Relaxed structures: Sr3Si2As4

Films of Sr3Si2As4 with (001) faces were cut to different thicknesses. Each has the bulk's composition, and bare surfaces. The in-plane lattice was held at the bulk's, and all atoms relaxed.

Sr3Si2As4 (C2/c), relaxed in r2SCAN (VASP):
{"group": "C2/c", "cell": {"a": 9.244, "b": 16.908, "c": 7.418, "beta": 122.5}, "sites": [["As", "8f", 0.2447, 0.4328, 0.7526], ["As", "8f", 0.2472, 0.1971, 0.7835], ["Si", "8f", 0.151, 0.3206, 0.844], ["Sr", "4e", 0, 0.0584, 0.75], ["Sr", "4e", 0, 0.1865, 0.25], ["Sr", "4e", 0, 0.4351, 0.25]]}

Sr3Si2As4 (C2/c), relaxed in PBEsol (VASP):
{"group": "C2/c", "cell": {"a": 9.157, "b": 16.766, "c": 7.345, "beta": 122.55}, "sites": [["As", "8f", 0.2456, 0.4347, 0.7516], ["As", "8f", 0.2464, 0.1965, 0.7788], ["Si", "8f", 0.1522, 0.3212, 0.8448], ["Sr", "4e", 0, 0.0587, 0.75], ["Sr", "4e", 0, 0.1858, 0.25], ["Sr", "4e", 0, 0.4343, 0.25]]}

The (001) surface of Sr3Si2As4 (C2/c), 6.2 Å film, relaxed in r2SCAN (VASP):
18
Lattice="9.6349 -0.004 0 -4.4307 8.1125 0 0 0 17.2695" pbc="T T F"
As 3.864 3.751 6.819
As 0.331 1.803 6.992
Si 1.601 3.694 6.993
Sr 6.932 2.767 7.144
As -1.847 5.77 7.062
Sr 4.796 6.79 7.086
Sr 3.257 0.697 7.242
As 1.762 7.599 7.352
Si 0.397 5.625 7.594
Si 2.288 7.095 9.675
As 0.923 5.121 9.917
Sr 3.86 3.91 10.027
Sr 0.184 1.841 10.125
Sr -2.111 5.929 10.184
As 4.532 6.95 10.208
Si 5.516 0.914 10.277
As 6.785 2.804 10.278
As 3.253 0.857 10.451

The (001) surface of Sr3Si2As4 (C2/c), 6.2 Å film, relaxed in PBEsol (VASP) (doubtful: this method may have relaxed the cell to another structure than the given one):
18
Lattice="9.5519 0 0 -4.3892 8.0366 0 0 0 17.2695" pbc="T T F"
As 3.859 3.818 6.915
As 0.284 1.884 7.045
As -1.904 5.825 6.991
Sr 3.16 0.804 7.216
Sr 6.857 2.833 7.152
Sr 4.712 6.83 7.174
Si 1.59 3.782 7.288
Si 0.325 5.724 7.504
As 1.704 7.716 7.493
As 0.963 4.889 9.777
Si 2.342 6.881 9.765
Si 5.466 0.786 9.982
Sr 0.2 1.736 10.117
Sr 3.896 3.764 10.053
Sr -2.044 5.775 10.095
As 6.772 2.684 10.224
As 4.572 6.78 10.279
As 3.197 0.75 10.354

The (001) surface of Sr3Si2As4 (C2/c), 9.3 Å film, relaxed in r2SCAN (VASP):
27
Lattice="9.6349 -0.004 0 -4.4307 8.1125 0 0 0 20.3651" pbc="T T F"
As 3.845 3.696 6.911
As 0.312 1.763 6.978
Si 1.579 3.641 7.001
As -1.857 5.735 7.003
Sr 4.779 6.744 7.036
Sr 6.906 2.736 7.142
Sr 3.229 0.649 7.214
As 1.743 7.557 7.239
Si 0.379 5.6 7.563
Si 2.223 7.205 9.555
As 0.917 5.205 9.912
As 4.489 7.02 10.117
Sr 0.165 1.947 10.183
As 6.77 2.844 10.248
Sr 3.824 3.946 10.183
Sr -2.164 5.942 10.183
As 3.312 0.819 10.453
Si 5.701 0.837 10.81
Si 3.354 0.153 12.802
As 5.737 0.243 13.126
Sr 0.729 5.227 13.151
Sr 4.472 7.193 13.223
Sr 6.694 3.237 13.33
As 0.09 2.171 13.387
Si 2.355 2.222 13.364
As -2.172 6.311 13.362
As 3.625 4.098 13.454

The (001) surface of Sr3Si2As4 (C2/c), 9.3 Å film, relaxed in PBEsol (VASP):
27
Lattice="9.5519 0 0 -4.3892 8.0366 0 0 0 20.3651" pbc="T T F"
As 0.289 1.738 7.028
As 3.84 3.678 6.971
As -1.888 5.702 7.022
Si 1.563 3.627 7.082
Sr 4.729 6.702 7.076
Sr 3.186 0.666 7.246
Sr 6.839 2.722 7.176
As 1.729 7.528 7.236
Si 0.35 5.585 7.578
Si 2.211 7.139 9.549
As 0.907 5.134 9.917
As 4.478 6.961 10.124
Sr 0.168 1.932 10.183
As 6.729 2.839 10.241
Sr 3.803 3.917 10.183
Sr -2.138 5.889 10.183
As 3.262 0.822 10.448
Si 5.654 0.836 10.816
Si 3.34 0.11 12.787
As 5.72 0.22 13.129
Sr 0.734 5.155 13.119
Sr 4.438 7.117 13.189
As 0.07 2.138 13.337
Si 2.348 2.189 13.283
Sr 6.647 3.19 13.289
As -2.16 6.201 13.343
As 3.622 4.077 13.395

The (001) surface of Sr3Si2As4 (C2/c), 12.4 Å film, relaxed in r2SCAN (VASP):
36
Lattice="9.6349 -0.004 0 -4.4307 8.1125 0 0 0 23.4607" pbc="T T F"
As 3.871 3.716 6.898
As 0.341 1.779 6.961
Si 1.604 3.658 6.99
As -1.822 5.748 6.985
Sr 4.804 6.766 7.037
Sr 6.936 2.751 7.102
Sr 3.258 0.663 7.183
As 1.769 7.572 7.232
Si 0.413 5.615 7.569
Si 2.248 7.219 9.55
As 0.941 5.229 9.933
Sr 3.854 3.976 10.137
Sr -2.134 5.963 10.144
As 4.507 7.034 10.123
Sr 0.178 1.971 10.173
As 6.783 2.872 10.192
As 3.321 0.867 10.399
Si 5.705 0.879 10.749
Si 3.323 0.228 12.711
As 5.707 0.24 13.062
As 0.091 2.185 13.337
Sr 6.732 3.256 13.317
Sr 0.744 5.243 13.323
As -2.186 6.347 13.268
Sr 4.419 7.248 13.288
As 3.657 3.99 13.528
Si 2.349 2 13.911
Si 4.185 3.604 15.892
As 2.828 1.647 16.228
Sr 5.771 0.444 16.278
Sr -0.206 2.453 16.424
Sr -2.338 6.468 16.359
As 6.42 3.471 16.475
Si 2.993 5.561 16.471
As 4.257 7.44 16.5
As 0.727 5.503 16.563

The (001) surface of Sr3Si2As4 (C2/c), 12.4 Å film, relaxed in PBEsol (VASP):
36
Lattice="9.5519 0 0 -4.3892 8.0366 0 0 0 23.4607" pbc="T T F"
As 0.319 1.764 7.026
As 3.869 3.707 6.974
As -1.847 5.722 7.007
Si 1.591 3.653 7.088
Sr 4.757 6.732 7.091
Sr 3.216 0.688 7.217
Sr 6.869 2.746 7.153
As 1.759 7.554 7.246
Si 0.386 5.61 7.594
Si 2.244 7.156 9.561
As 0.936 5.162 9.949
Sr -2.106 5.915 10.149
As 4.501 6.977 10.15
Sr 0.189 1.957 10.187
As 6.751 2.876 10.212
Sr 3.835 3.949 10.163
As 3.281 0.869 10.384
Si 5.66 0.884 10.765
Si 3.291 0.216 12.696
As 5.67 0.231 13.077
As -2.189 6.26 13.249
As 0.061 2.16 13.311
Sr 6.668 3.221 13.312
Sr 0.727 5.187 13.298
Sr 4.373 7.18 13.273
As 3.626 3.975 13.512
Si 2.318 1.98 13.9
Si 4.176 3.526 15.866
Sr 5.735 0.412 16.244
As 2.803 1.583 16.214
Sr -2.307 6.391 16.307
Sr -0.195 2.405 16.37
Si 2.971 5.484 16.372
As 4.243 7.373 16.435
As 6.409 3.414 16.454
As 0.693 5.43 16.487
